Crystal record: Nd3CoGaS7 (P63)

The starting structure is Materials Project mp-1192335.

Method
VASP relaxed the atoms and the lattice in PBE, with PBE PAW potentials (S, Co, Ga_d, Nd_3), a 520 eV cutoff, Gaussian smearing of 0.05 eV and 3×3×4 k-points along the computed cell's own vectors. The spins are collinear and spin–orbit coupling is left out, so no moment has an orbital part. An atom's moment is the part within a sphere round it, so the atoms' moments needn't add up to the cell's. In a test, such moments on V to Ni lay typically 0.2 to 0.4 μB from measured ordered moments. In a test, a search of spin orders like the one below ended with antiparallel spins for three in four known antiferromagnets, and with parallel ones for seven in eight ferromagnets.

Computing times, on virtual CPUs of a shared Intel Xeon server
Method | k-points | Work | Runs | Total CPU time
PBE (VASP) | 3×3×4 | 1 cell of 24 atoms, relaxed | 3 | 1.7 h
A total includes any relaxation, mostly from another method's geometry, and further runs for band edges, spin states, other properties or references, whose cells and meshes can differ.

The 4f electrons of Nd are frozen in the core, as in Nd³⁺, so no computed moment includes theirs. By Hund's rules the free ion has 3.27 μB, from spin and orbit together, and a crystal's field can lower that. The PBE formation energy is against the pure elements, each relaxed by the same method. It includes the fitted corrections of Wang et al. (2021) that the Materials Project uses: −0.503 eV for each S. In a test on known compounds, such values lay typically 0.05 eV per atom from measured enthalpies, and over 0.18 in one case of ten. It doesn't show whether the crystal is stable against other compounds.

Structure
The crystal is hexagonal (P63). Its 24-atom cell in JSON:
{"lattice_angstrom": [[9.8246, 0.0, 0.0], [-4.9123, 8.5083, 0.0], [0.0, 0.0, 6.2453]], "species": ["S", "S", "S", "S", "S", "S", "S", "S", "S", "S", "S", "S", "S", "S", "Co", "Co", "Ga", "Ga", "Nd", "Nd", "Nd", "Nd", "Nd", "Nd"], "fractional": [[0.477, 0.565, 0.9482], [0.435, 0.912, 0.9482], [0.088, 0.523, 0.9482], [0.523, 0.435, 0.4482], [0.565, 0.088, 0.4482], [0.912, 0.477, 0.4482], [0.6667, 0.3333, 0.9567], [0.3333, 0.6667, 0.4567], [0.9061, 0.1232, 0.7654], [0.8768, 0.7829, 0.7654], [0.2171, 0.0939, 0.7654], [0.0939, 0.8768, 0.2654], [0.1232, 0.2171, 0.2654], [0.7829, 0.9061, 0.2654], [0.0, 0.0, 0.0116], [0.0, 0.0, 0.5116], [0.6667, 0.3333, 0.5946], [0.3333, 0.6667, 0.0946], [0.6261, 0.8414, 0.6714], [0.1586, 0.7847, 0.6714], [0.2153, 0.3739, 0.6714], [0.3739, 0.1586, 0.1714], [0.8414, 0.2153, 0.1714], [0.7847, 0.6261, 0.1714]]}

Spin moments in μB, without the 4f electrons of Nd, in the same order of atoms:
PBE: 0.00 0.00 0.00 0.00 0.00 0.00 0.00 0.00 0.01 0.01 0.01 0.01 0.01 0.01 0.85 0.85 0.00 0.00 0.01 0.01 0.01 0.01 0.01 0.01

Results
Property | Method and value
Net spin moment of the 24-atom cell, without the 4f electrons of Nd | PBE gives 2.00 μB
Formation energy | PBE gives −1.761 eV/atom
Volume | PBE gives 21.75 Å³ per atom

In PBE the state given has parallel spins, and no gap or one of under 0.1 eV. Its spins started with sizes of 4 μB on Co. The crystal was first relaxed from a start with parallel spins, and one other pattern of signs was then tried at that geometry. The first state is the one given. The other had antiparallel spins that cancel, and lay 91 meV per atom of Co above it. An order that wasn't tried may lie lower. The relaxation kept the symmetry of the atoms and their starting spins. Any distortions of under 0.02 Å were then averaged out.

Experiment
The measured lattice constant a is 9.82 Å (Rudyk, 2014), while PBE gives 9.825 Å. The measured lattice constant c is 6.0603 Å (Rudyk, 2014), while PBE gives 6.245 Å.